Relaxed structures from a DFT study of interstitial Pt in Al2O3 (R-3c)

They can include metastable forms and reference structures, such as a clean host or a free molecule. Learned potentials proposed many of the starting structures, and made any amorphous part.

A periodic cell (Al32O48Pt, charge +1, net moment 1 μB), relaxed in DD-RSH-CAM:
81
Lattice="-4.7595 -8.2436 0 -9.5189 0 0 -4.7595 -2.7479 -8.6638" pbc="T T T"
Al -14.303 -8.24 -8.425
Al -11.896 -4.121 -8.429
Al -7.167 -4.104 -8.419
Al -9.554 -8.222 -8.247
O -6.252 -5.555 -7.68
O -13.574 -4.225 -7.65
O -13.39 -9.586 -7.57
O -15.946 -8.346 -7.558
O -13.558 -6.736 -7.609
O -10.99 -5.487 -7.578
O -8.809 -4.217 -7.568
O -11.192 -2.627 -7.566
O -6.469 -2.569 -7.625
O -8.608 -9.601 -7.544
O -11.206 -8.327 -7.533
O -8.818 -6.733 -7.546
Al -4.813 -2.729 -6.782
Al -7.172 -6.861 -6.736
Al -11.923 -6.843 -6.716
Al -9.543 -2.718 -6.74
Al -14.345 -5.472 -6.526
Al -11.933 -9.578 -6.255
Al -9.546 -5.464 -6.254
Al -16.682 -9.6 -6.239
O -5.745 -3.955 -5.791
O -15.041 -9.71 -5.403
O -10.27 -9.689 -5.4
O -12.656 -8.086 -5.393
O -7.897 -8.106 -5.404
O -15.212 -6.859 -5.413
O -10.476 -6.834 -5.4
O -7.893 -5.602 -5.416
O -12.613 -5.531 -5.426
O -10.25 -3.976 -5.415
O -12.882 -2.728 -5.42
O -8.119 -2.683 -5.427
Al -7.236 -4.05 -4.661
Al -9.555 -8.186 -4.566
Al -11.851 -4.025 -4.555
Al -14.288 -8.268 -4.534
Al -7.227 -6.898 -4.071
Pt -4.858 -5.156 -4.142
Al -9.525 -2.722 -4.089
Al -4.741 -2.562 -4.062
Al -11.889 -6.879 -4.045
O -8.619 -4.098 -3.275
O -6.402 -2.872 -3.294
O -10.972 -8.254 -3.241
O -6.214 -8.225 -3.242
O -8.854 -6.952 -3.248
O -11.215 -5.348 -3.24
O -3.702 -3.806 -3.184
O -11.12 -2.802 -3.236
O -8.789 -1.302 -3.234
O -4.019 -1.16 -3.245
O -13.449 -7.163 -3.093
O -6.611 -5.466 -3.118
Al -9.54 -5.469 -2.414
Al -7.133 -1.387 -2.409
Al -2.385 -1.345 -2.397
Al -4.704 -5.713 -2.034
Al -14.256 -8.337 -1.893
Al -9.535 -8.221 -1.912
Al -11.89 -4.078 -1.899
Al -7.148 -4.144 -1.929
O -7.886 -8.341 -1.088
O -10.27 -6.752 -1.072
O -8.095 -5.489 -1.058
O -10.248 -4.24 -1.107
O -7.854 -2.653 -1.113
O -3.115 -2.604 -1.06
O -10.463 -1.384 -1.087
O -5.681 -1.391 -1.093
O -12.611 -8.392 -1.04
O -5.479 -6.849 -0.971
O -12.793 -5.483 -1.01
O -5.482 -4.296 -1.043
Al -9.517 -2.756 -0.354
Al -11.89 -6.888 -0.204
Al -7.188 -6.871 -0.225
Al -4.765 -2.748 -0.239

A periodic cell (Al32O48Pt), relaxed in DD-RSH-CAM:
81
Lattice="-4.7595 -8.2436 0 -9.5189 0 0 -4.7595 -2.7479 -8.6638" pbc="T T T"
Al -14.269 -8.238 -8.436
Al -11.868 -4.122 -8.428
Al -7.115 -4.1 -8.411
Al -9.518 -8.239 -8.33
O -6.22 -5.593 -7.701
O -13.505 -4.236 -7.665
O -13.369 -9.586 -7.582
O -15.924 -8.376 -7.589
O -13.525 -6.758 -7.608
O -8.799 -6.758 -7.585
O -10.969 -5.496 -7.576
O -11.188 -2.631 -7.551
O -6.434 -2.542 -7.644
O -8.569 -9.596 -7.528
O -11.173 -8.326 -7.548
O -8.763 -4.213 -7.547
Al -7.154 -6.91 -6.762
Al -9.543 -2.707 -6.756
Al -4.742 -2.716 -6.793
Al -11.912 -6.862 -6.718
Al -14.267 -5.534 -6.461
Al -11.886 -9.573 -6.28
Al -9.603 -5.521 -6.301
Al -16.68 -9.632 -6.213
O -5.672 -3.979 -6.018
O -15.239 -7.002 -5.5
O -7.999 -5.711 -5.49
O -8.133 -2.637 -5.456
O -15.036 -9.735 -5.393
O -10.264 -9.734 -5.37
O -7.899 -8.162 -5.389
O -12.637 -8.116 -5.402
O -10.473 -6.877 -5.417
O -12.617 -5.595 -5.434
O -10.235 -4.001 -5.41
O -12.867 -2.764 -5.372
Al -7.53 -4.14 -4.889
Al -14.278 -8.251 -4.576
Al -9.547 -8.217 -4.56
Al -11.897 -4.106 -4.539
Pt -5.54 -4.83 -4.305
Al -7.158 -6.943 -4.053
Al -11.893 -6.849 -4.076
Al -9.552 -2.683 -4.066
Al -4.768 -2.619 -3.926
O -11.133 -5.372 -3.257
O -8.558 -4.107 -3.318
O -6.186 -8.265 -3.24
O -10.96 -8.204 -3.228
O -13.514 -6.979 -3.197
O -8.798 -6.96 -3.249
O -11.128 -2.819 -3.219
O -8.782 -1.235 -3.236
O -4 -1.187 -3.2
O -3.677 -4.043 -3.116
O -6.344 -2.701 -3.033
O -6.438 -5.699 -2.796
Al -9.49 -5.477 -2.41
Al -2.356 -1.353 -2.373
Al -7.139 -1.298 -2.36
Al -4.653 -5.557 -2.173
Al -14.256 -8.241 -1.908
Al -9.5 -8.212 -1.895
Al -11.846 -4.092 -1.887
Al -7.082 -4.08 -1.947
O -12.597 -8.338 -1.072
O -7.84 -8.32 -1.088
O -10.233 -6.742 -1.072
O -8.079 -5.456 -1.051
O -10.202 -4.226 -1.122
O -7.854 -2.623 -1.086
O -3.085 -2.592 -1.063
O -10.428 -1.354 -1.084
O -12.752 -5.482 -1.02
O -5.441 -4.24 -1.028
O -5.643 -1.312 -0.996
O -5.374 -6.797 -0.939
Al -7.126 -6.838 -0.255
Al -9.492 -2.735 -0.318
Al -11.861 -6.865 -0.203
Al -4.727 -2.732 -0.242

A periodic cell (Al32O48Pt, charge -1, net moment 1 μB), relaxed in DD-RSH-CAM:
81
Lattice="-4.7595 -8.2436 0 -9.5189 0 0 -4.7595 -2.7479 -8.6638" pbc="T T T"
Al -14.279 -8.251 -8.431
Al -9.51 -8.241 -8.357
Al -11.879 -4.127 -8.413
Al -7.048 -4.096 -8.248
O -11.193 -10.667 -7.733
O -6.18 -5.687 -7.722
O -13.393 -9.582 -7.571
O -15.936 -8.39 -7.58
O -11.165 -8.289 -7.57
O -13.492 -6.774 -7.612
O -8.784 -6.754 -7.566
O -10.941 -5.48 -7.571
O -13.538 -4.248 -7.61
O -11.182 -2.643 -7.559
O -8.594 -9.623 -7.535
O -8.753 -4.208 -7.52
Al -11.861 -6.859 -6.716
Al -7.146 -6.921 -6.725
Al -9.546 -2.705 -6.729
Al -4.82 -2.748 -6.729
Al -14.249 -5.58 -6.49
Al -11.906 -9.569 -6.309
Al -9.552 -5.503 -6.251
Al -16.688 -9.632 -6.223
O -6.11 -3.915 -6.204
O -15.227 -7.009 -5.472
O -15.052 -9.728 -5.39
O -10.266 -9.738 -5.387
O -7.894 -8.155 -5.388
O -12.626 -8.127 -5.405
O -10.422 -6.897 -5.411
O -7.941 -5.677 -5.414
O -12.508 -5.642 -5.435
O -10.245 -3.997 -5.396
O -12.835 -2.743 -5.384
O -8.164 -2.618 -5.427
Al -7.347 -4.051 -4.842
Al -14.275 -8.261 -4.554
Al -9.531 -8.239 -4.555
Pt -5.269 -4.848 -4.451
Al -11.898 -4.105 -4.528
Al -11.877 -6.863 -4.085
Al -9.546 -2.698 -4.071
Al -7.171 -6.893 -4.03
Al -4.747 -2.653 -3.933
O -8.567 -4.103 -3.316
O -6.195 -8.253 -3.219
O -10.969 -8.232 -3.23
O -13.493 -7.019 -3.193
O -8.829 -6.979 -3.245
O -11.137 -5.377 -3.249
O -11.102 -2.802 -3.19
O -8.79 -1.246 -3.223
O -4.013 -1.205 -3.201
O -3.634 -3.968 -3.054
O -6.413 -2.756 -3.127
O -6.55 -5.643 -2.865
Al -9.497 -5.478 -2.425
Al -7.144 -1.33 -2.368
Al -2.364 -1.344 -2.32
Al -4.697 -5.534 -2.248
Al -7.103 -4.111 -1.966
Al -14.259 -8.236 -1.907
Al -9.513 -8.215 -1.901
Al -11.844 -4.081 -1.853
O -12.606 -8.358 -1.055
O -7.865 -8.304 -1.107
O -10.255 -6.752 -1.069
O -10.201 -4.242 -1.121
O -7.854 -2.633 -1.075
O -5.39 -6.759 -1.006
O -12.776 -5.486 -1.021
O -8.107 -5.456 -1.047
O -5.449 -4.221 -1.048
O -3.062 -2.577 -1.011
O -10.418 -1.34 -1.038
O -5.653 -1.341 -1.026
Al -7.136 -6.822 -0.315
Al -9.5 -2.754 -0.33
Al -11.884 -6.875 -0.202
Al -4.712 -2.725 -0.222

A periodic cell (Al32O48Pt, charge -2), relaxed in DD-RSH-CAM:
81
Lattice="-4.7595 -8.2436 0 -9.5189 0 0 -4.7595 -2.7479 -8.6638" pbc="T T T"
Al -14.285 -8.24 -8.419
Al -11.885 -4.128 -8.4
Al -9.525 -8.24 -8.34
Al -7.014 -4.076 -8.174
O -11.202 -10.546 -7.78
O -6.203 -5.8 -7.783
O -13.425 -9.565 -7.556
O -15.942 -8.417 -7.568
O -11.18 -8.225 -7.567
O -13.513 -6.754 -7.582
O -8.798 -6.76 -7.572
O -10.951 -5.471 -7.559
O -13.546 -4.237 -7.603
O -8.603 -9.625 -7.521
O -8.771 -4.205 -7.531
O -11.191 -2.649 -7.545
Al -7.167 -6.96 -6.728
Al -11.898 -6.825 -6.697
Al -4.86 -2.758 -6.715
Al -9.55 -2.704 -6.722
Al -14.355 -5.514 -6.496
O -6.249 -3.979 -6.514
Al -11.923 -9.53 -6.357
Al -9.575 -5.518 -6.255
Al -16.688 -9.651 -6.208
O -15.26 -7.041 -5.452
O -7.969 -5.718 -5.451
O -10.292 -9.761 -5.41
O -15.037 -9.742 -5.377
O -7.905 -8.18 -5.389
O -12.634 -8.121 -5.397
O -10.417 -6.917 -5.406
O -12.463 -5.633 -5.393
O -10.23 -4.001 -5.39
O -12.805 -2.736 -5.365
O -8.138 -2.62 -5.44
Al -7.281 -4.109 -5.056
Al -14.276 -8.27 -4.554
Al -9.532 -8.268 -4.557
Al -11.892 -4.101 -4.513
Pt -5.276 -4.869 -4.41
Al -11.862 -6.848 -4.08
Al -9.5 -2.725 -4.059
Al -7.157 -6.893 -4.02
Al -4.762 -2.683 -3.923
O -8.539 -4.108 -3.304
O -6.184 -8.268 -3.209
O -10.967 -8.224 -3.223
O -13.49 -6.999 -3.194
O -8.822 -6.98 -3.249
O -11.103 -5.384 -3.236
O -11.073 -2.799 -3.174
O -8.774 -1.242 -3.213
O -4.014 -1.21 -3.206
O -3.598 -4 -3.036
O -6.354 -2.711 -3.029
O -6.548 -5.694 -2.794
Al -9.473 -5.47 -2.425
Al -7.135 -1.312 -2.345
Al -2.366 -1.349 -2.305
Al -4.675 -5.517 -2.224
Al -7.094 -4.09 -2.015
Al -14.257 -8.235 -1.904
Al -9.513 -8.207 -1.901
Al -11.827 -4.076 -1.837
O -12.607 -8.352 -1.05
O -7.866 -8.278 -1.138
O -10.257 -6.751 -1.06
O -10.185 -4.248 -1.13
O -7.857 -2.623 -1.058
O -5.354 -6.752 -1.002
O -12.754 -5.483 -1.005
O -8.118 -5.436 -1.033
O -5.438 -4.213 -1.049
O -3.067 -2.569 -1.023
O -10.415 -1.334 -1.011
O -5.651 -1.31 -0.992
Al -7.122 -6.793 -0.392
Al -9.497 -2.77 -0.321
Al -11.884 -6.876 -0.188
Al -4.705 -2.711 -0.226

A periodic cell (Al32O48Pt), relaxed in HSE06:
81
Lattice="-4.7595 -8.2436 0 -9.5189 0 0 -4.7595 -2.7479 -8.6638" pbc="T T T"
Al -14.264 -8.274 -8.461
Al -11.867 -4.138 -8.431
Al -7.104 -4.114 -8.399
Al -9.496 -8.258 -8.344
O -13.496 -6.806 -7.661
O -6.19 -5.611 -7.724
O -13.341 -9.619 -7.59
O -8.58 -9.628 -7.575
O -15.906 -8.367 -7.598
O -8.764 -6.758 -7.584
O -10.924 -5.496 -7.613
O -13.524 -4.264 -7.628
O -8.748 -4.23 -7.57
O -11.121 -2.641 -7.634
O -6.388 -2.601 -7.609
O -11.139 -8.39 -7.546
Al -11.84 -6.902 -6.789
Al -7.126 -6.883 -6.754
Al -9.489 -2.744 -6.76
Al -4.719 -2.777 -6.714
Al -14.268 -5.617 -6.499
Al -16.61 -9.585 -6.291
Al -9.488 -5.501 -6.288
Al -11.873 -9.633 -6.248
O -5.786 -4.136 -5.86
O -12.465 -5.7 -5.568
O -15.18 -6.909 -5.475
O -10.184 -4.002 -5.456
O -12.712 -2.694 -5.533
O -10.22 -9.762 -5.351
O -14.978 -9.724 -5.433
O -12.605 -8.159 -5.414
O -7.847 -8.126 -5.427
O -10.386 -6.889 -5.448
O -7.867 -5.636 -5.419
O -8.059 -2.727 -5.414
Al -11.808 -4.064 -4.718
Al -14.261 -8.243 -4.585
Al -9.489 -8.192 -4.592
Al -7.194 -4.12 -4.602
Pt -4.581 -4.601 -4.335
Al -11.884 -6.868 -4.129
Al -7.152 -6.876 -4.091
Al -9.515 -2.715 -4.102
Al -4.86 -2.479 -3.818
O -10.962 -8.241 -3.26
O -6.203 -8.228 -3.261
O -8.814 -6.949 -3.27
O -11.219 -5.344 -3.295
O -8.629 -4.104 -3.272
O -11.171 -2.838 -3.281
O -13.525 -7 -3.229
O -6.514 -2.81 -3.21
O -8.8 -1.248 -3.25
O -3.965 -1.131 -3.214
O -6.551 -5.439 -3.143
O -3.916 -3.835 -2.677
Al -9.542 -5.48 -2.451
Al -2.333 -1.354 -2.38
Al -7.173 -1.327 -2.388
Al -4.801 -5.535 -2.198
Al -14.263 -8.24 -1.943
Al -9.496 -8.201 -1.912
Al -11.872 -4.104 -1.88
Al -7.176 -4.131 -1.909
O -12.615 -8.363 -1.087
O -7.847 -8.325 -1.082
O -10.262 -6.747 -1.11
O -8.081 -5.511 -1.077
O -10.223 -4.248 -1.138
O -7.864 -2.63 -1.094
O -10.41 -1.355 -1.109
O -5.649 -1.382 -1.116
O -5.472 -6.793 -1.046
O -12.808 -5.52 -1.026
O -5.571 -4.284 -0.969
O -3.033 -2.565 -1.007
Al -9.51 -2.751 -0.341
Al -4.725 -2.755 -0.261
Al -11.89 -6.89 -0.237
Al -7.134 -6.872 -0.231

A periodic cell (Al32O48Pt, charge +2), relaxed in DD-RSH-CAM:
81
Lattice="-4.7595 -8.2436 0 -9.5189 0 0 -4.7595 -2.7479 -8.6638" pbc="T T T"
Al -14.305 -8.221 -8.417
Al -11.888 -4.099 -8.418
Al -7.186 -4.085 -8.439
Al -9.569 -8.209 -8.239
O -6.286 -5.511 -7.656
O -13.591 -4.163 -7.673
O -13.391 -9.565 -7.569
O -13.58 -6.691 -7.606
O -11.013 -5.473 -7.551
O -8.815 -4.214 -7.572
O -11.188 -2.608 -7.555
O -6.474 -2.56 -7.634
O -8.6 -9.571 -7.544
O -15.938 -8.32 -7.546
O -11.224 -8.309 -7.527
O -8.838 -6.72 -7.536
Al -4.821 -2.66 -6.798
Al -7.196 -6.852 -6.748
Al -11.941 -6.836 -6.708
Al -9.54 -2.711 -6.742
Al -14.374 -5.346 -6.614
Al -11.942 -9.561 -6.256
Al -16.674 -9.597 -6.236
Al -9.549 -5.465 -6.243
O -5.697 -3.819 -5.692
O -15.046 -9.728 -5.384
O -10.274 -9.644 -5.422
O -12.664 -8.067 -5.358
O -7.886 -8.097 -5.407
O -15.188 -6.891 -5.367
O -10.489 -6.824 -5.373
O -7.861 -5.597 -5.409
O -12.653 -5.495 -5.425
O -10.246 -3.984 -5.403
O -12.872 -2.724 -5.413
O -8.126 -2.673 -5.429
Al -7.226 -4.025 -4.67
Al -9.542 -8.199 -4.564
Al -11.849 -4.024 -4.571
Al -14.275 -8.336 -4.497
Pt -4.779 -5.455 -4.307
Al -7.225 -6.926 -4.071
Al -9.533 -2.753 -4.082
Al -4.79 -2.608 -4.139
Al -11.852 -6.926 -3.984
O -8.586 -4.131 -3.275
O -3.873 -4.03 -3.269
O -6.407 -2.891 -3.295
O -4.026 -1.218 -3.261
O -10.95 -8.281 -3.22
O -6.206 -8.231 -3.233
O -8.831 -6.967 -3.243
O -6.427 -5.461 -3.199
O -11.216 -5.358 -3.235
O -11.184 -2.854 -3.239
O -8.799 -1.321 -3.221
O -13.389 -7.164 -2.981
Al -9.529 -5.488 -2.404
Al -7.132 -1.397 -2.393
Al -2.4 -1.357 -2.409
Al -4.711 -5.632 -2.024
Al -9.536 -8.243 -1.904
Al -11.884 -4.103 -1.899
Al -7.134 -4.124 -1.939
Al -14.254 -8.309 -1.849
O -7.889 -8.35 -1.091
O -10.262 -6.745 -1.072
O -8.065 -5.485 -1.092
O -10.24 -4.238 -1.111
O -7.85 -2.65 -1.119
O -3.137 -2.635 -1.098
O -10.476 -1.389 -1.1
O -5.685 -1.393 -1.079
O -12.603 -8.397 -1.013
O -5.484 -6.808 -0.969
O -12.792 -5.456 -0.997
O -5.494 -4.272 -1.037
Al -9.506 -2.751 -0.403
Al -11.89 -6.875 -0.205
Al -7.191 -6.861 -0.228
Al -4.771 -2.738 -0.231
